Relaxed structures: B2PSb

A uniaxial stress strained B2PSb along [0001]. Positive strain is tensile. Indices refer to the conventional cell of the ordered crystal (R3m). The atoms and the rest of the lattice relaxed, so that the only stress is the imposed one.

B2PSb (R3m), relaxed in PBEsol (VASP):
{"group": "R3m", "cell": {"a": 3.461, "c": 33.997}, "sites": [["B", "3a", 0, 0, 0.0082], ["B", "3a", 0, 0, 0.2492], ["B", "3a", 0, 0, 0.4913], ["B", "3a", 0, 0, 0.7499], ["P", "3a", 0, 0, 0.4347], ["P", "3a", 0, 0, 0.6923], ["Sb", "3a", 0, 0, 0.1834], ["Sb", "3a", 0, 0, 0.9409]]}

B2PSb (R3m), relaxed in LDA (SIESTA):
{"group": "R3m", "cell": {"a": 3.456, "c": 33.914}, "sites": [["B", "3a", 0, 0, 0.25], ["B", "3a", 0, 0, 0.5084], ["B", "3a", 0, 0, 0.7507], ["B", "3a", 0, 0, 0.992], ["P", "3a", 0, 0, 0.3079], ["P", "3a", 0, 0, 0.5653], ["Sb", "3a", 0, 0, 0.0592], ["Sb", "3a", 0, 0, 0.8166]]}

B2PSb (R3m), +0.5% uniaxial strain along [0001], relaxed in r2SCAN (VASP):
{"group": "R3m", "cell": {"a": 3.474, "c": 34.27}, "sites": [["B", "3a", 0, 0, 0.0081], ["B", "3a", 0, 0, 0.2492], ["B", "3a", 0, 0, 0.4914], ["B", "3a", 0, 0, 0.7499], ["P", "3a", 0, 0, 0.435], ["P", "3a", 0, 0, 0.6925], ["Sb", "3a", 0, 0, 0.1833], ["Sb", "3a", 0, 0, 0.9407]]}

B2PSb (R3m), +0.5% uniaxial strain along [0001], relaxed in PBEsol (VASP):
{"group": "R3m", "cell": {"a": 3.459, "c": 34.167}, "sites": [["B", "3a", 0, 0, 0.0082], ["B", "3a", 0, 0, 0.2491], ["B", "3a", 0, 0, 0.4912], ["B", "3a", 0, 0, 0.7499], ["P", "3a", 0, 0, 0.4348], ["P", "3a", 0, 0, 0.6924], ["Sb", "3a", 0, 0, 0.1834], ["Sb", "3a", 0, 0, 0.9409]]}

B2PSb (R3m), +0.5% uniaxial strain along [0001], relaxed in LDA (SIESTA):
{"group": "R3m", "cell": {"a": 3.454, "c": 34.083}, "sites": [["B", "3a", 0, 0, 0.25], ["B", "3a", 0, 0, 0.5085], ["B", "3a", 0, 0, 0.7507], ["B", "3a", 0, 0, 0.992], ["P", "3a", 0, 0, 0.3078], ["P", "3a", 0, 0, 0.5653], ["Sb", "3a", 0, 0, 0.0591], ["Sb", "3a", 0, 0, 0.8166]]}

B2PSb (R3m), +1% uniaxial strain along [0001], relaxed in r2SCAN (VASP):
{"group": "R3m", "cell": {"a": 3.472, "c": 34.441}, "sites": [["B", "3a", 0, 0, 0.0081], ["B", "3a", 0, 0, 0.2491], ["B", "3a", 0, 0, 0.4913], ["B", "3a", 0, 0, 0.7499], ["P", "3a", 0, 0, 0.435], ["P", "3a", 0, 0, 0.6925], ["Sb", "3a", 0, 0, 0.1833], ["Sb", "3a", 0, 0, 0.9407]]}

B2PSb (R3m), +1% uniaxial strain along [0001], relaxed in PBEsol (VASP):
{"group": "R3m", "cell": {"a": 3.457, "c": 34.337}, "sites": [["B", "3a", 0, 0, 0.2501], ["B", "3a", 0, 0, 0.5088], ["B", "3a", 0, 0, 0.7509], ["B", "3a", 0, 0, 0.9918], ["P", "3a", 0, 0, 0.3075], ["P", "3a", 0, 0, 0.5652], ["Sb", "3a", 0, 0, 0.059], ["Sb", "3a", 0, 0, 0.8166]]}

B2PSb (R3m), +1% uniaxial strain along [0001], relaxed in LDA (SIESTA):
{"group": "R3m", "cell": {"a": 3.452, "c": 34.253}, "sites": [["B", "3a", 0, 0, 0.2501], ["B", "3a", 0, 0, 0.5085], ["B", "3a", 0, 0, 0.7508], ["B", "3a", 0, 0, 0.992], ["P", "3a", 0, 0, 0.3077], ["P", "3a", 0, 0, 0.5652], ["Sb", "3a", 0, 0, 0.0591], ["Sb", "3a", 0, 0, 0.8165]]}

B2PSb (R3m), +1.5% uniaxial strain along [0001], relaxed in r2SCAN (VASP):
{"group": "R3m", "cell": {"a": 3.47, "c": 34.611}, "sites": [["B", "3a", 0, 0, 0.2501], ["B", "3a", 0, 0, 0.5087], ["B", "3a", 0, 0, 0.7509], ["B", "3a", 0, 0, 0.9919], ["P", "3a", 0, 0, 0.3074], ["P", "3a", 0, 0, 0.5649], ["Sb", "3a", 0, 0, 0.0593], ["Sb", "3a", 0, 0, 0.8167]]}

B2PSb (R3m), +1.5% uniaxial strain along [0001], relaxed in PBEsol (VASP):
{"group": "R3m", "cell": {"a": 3.455, "c": 34.507}, "sites": [["B", "3a", 0, 0, 0.0082], ["B", "3a", 0, 0, 0.249], ["B", "3a", 0, 0, 0.4911], ["B", "3a", 0, 0, 0.7499], ["P", "3a", 0, 0, 0.4349], ["P", "3a", 0, 0, 0.6925], ["Sb", "3a", 0, 0, 0.1834], ["Sb", "3a", 0, 0, 0.941]]}

B2PSb (R3m), +1.5% uniaxial strain along [0001], relaxed in LDA (SIESTA):
{"group": "R3m", "cell": {"a": 3.45, "c": 34.422}, "sites": [["B", "3a", 0, 0, 0.008], ["B", "3a", 0, 0, 0.2491], ["B", "3a", 0, 0, 0.4914], ["B", "3a", 0, 0, 0.7499], ["P", "3a", 0, 0, 0.4348], ["P", "3a", 0, 0, 0.6923], ["Sb", "3a", 0, 0, 0.1835], ["Sb", "3a", 0, 0, 0.9409]]}

B2PSb (R3m), +1.5% uniaxial strain along [0001], other dimensions held, relaxed in r2SCAN (VASP):
{"group": "R3m", "cell": {"a": 3.476, "c": 34.611}, "sites": [["B", "3a", 0, 0, 0.0081], ["B", "3a", 0, 0, 0.2491], ["B", "3a", 0, 0, 0.4913], ["B", "3a", 0, 0, 0.7499], ["P", "3a", 0, 0, 0.4351], ["P", "3a", 0, 0, 0.6926], ["Sb", "3a", 0, 0, 0.1833], ["Sb", "3a", 0, 0, 0.9407]]}

B2PSb (R3m), +1.5% uniaxial strain along [0001], other dimensions held, relaxed in PBEsol (VASP):
{"group": "R3m", "cell": {"a": 3.461, "c": 34.507}, "sites": [["B", "3a", 0, 0, 0.2501], ["B", "3a", 0, 0, 0.5089], ["B", "3a", 0, 0, 0.751], ["B", "3a", 0, 0, 0.9918], ["P", "3a", 0, 0, 0.3075], ["P", "3a", 0, 0, 0.5651], ["Sb", "3a", 0, 0, 0.0591], ["Sb", "3a", 0, 0, 0.8166]]}

B2PSb (R3m), +1.5% uniaxial strain along [0001], other dimensions held, relaxed in LDA (SIESTA):
{"group": "R3m", "cell": {"a": 3.456, "c": 34.422}, "sites": [["B", "3a", 0, 0, 0.2501], ["B", "3a", 0, 0, 0.5086], ["B", "3a", 0, 0, 0.7508], ["B", "3a", 0, 0, 0.992], ["P", "3a", 0, 0, 0.3077], ["P", "3a", 0, 0, 0.5652], ["Sb", "3a", 0, 0, 0.0591], ["Sb", "3a", 0, 0, 0.8166]]}
